Crystal record: Ba2Ag4InPb3 (P-4m2)

This crystal was derived from Ba2Ag4InSn3 (P-4m2) by replacing Sn by Pb.

Method
Structure relaxed by r2SCAN in our DFT code. Relaxed separately: the hybrid HSE06 (our DFT code), PBEsol (our DFT code) and r2SCAN+rVV10+SOC (our DFT code).

Computing times, on virtual CPUs of a shared AMD EPYC server
Method | k-points | One run
r2SCAN (our DFT code) | 7×7×3 | 1.7 min on 1 CPU
PBEsol (our DFT code) | 7×7×3 | 66 s on 1 CPU
r2SCAN+rVV10+SOC (our DFT code) | 7×7×3 | 77 s on 4 CPUs
MS-B86bl (VASP) | 7×7×3 | not given
HSE06 (our DFT code) | 7×7×3 | 60 s on 8 CPUs
HSE03 (our DFT code) | 7×7×3 | 63 s on 8 CPUs
One run is the wall time to compute the 10-atom cell from scratch, at fixed geometry with those k-points, plus any analysis of its bands, orbitals and charges, which differs between methods.

HSE06 tends to make a metal's bands too wide and its moments too large, so a GGA is often nearer to measurement. The density of states is a broadened average over interpolated bands, and can be 20% or more from the value at the Fermi level itself.

Properties
Method | Formation energy (eV/atom) | Volume per atom (Å³) | Density of states at E_F (states/eV per atom) | Highest phonon at Γ (cm⁻¹)
r2SCAN | −0.343 | 28.18 | 0.49 | n/a
HSE06 | −0.315 | 28.49 | 0.45 | 129
PBEsol | −0.289 | 27.14 | 0.52 | 140
r2SCAN+rVV10+SOC | −0.343 | 27.44 | 0.48 | n/a

It has no band gap in r2SCAN. It has none in HSE06 or HSE03 either.

Stability
At 0 K, r2SCAN finds a vibration that is very soft or unstable.

Structure
The crystal is tetragonal (P-4m2). Its primitive cell in POSCAR format:
Ba2Ag4InPb3
1.0
4.9041 0 0
0 4.9041 0
0 0 11.7157
Ag In Pb Ba
4 1 3 2
Direct
0 0 0
0.5 0.5 0
0 0.5 0.6302
0.5 0 0.3698
0.5 0.5 0.5
0 0 0.5
0 0.5 0.8722
0.5 0 0.1278
0 0.5 0.2424
0.5 0 0.7576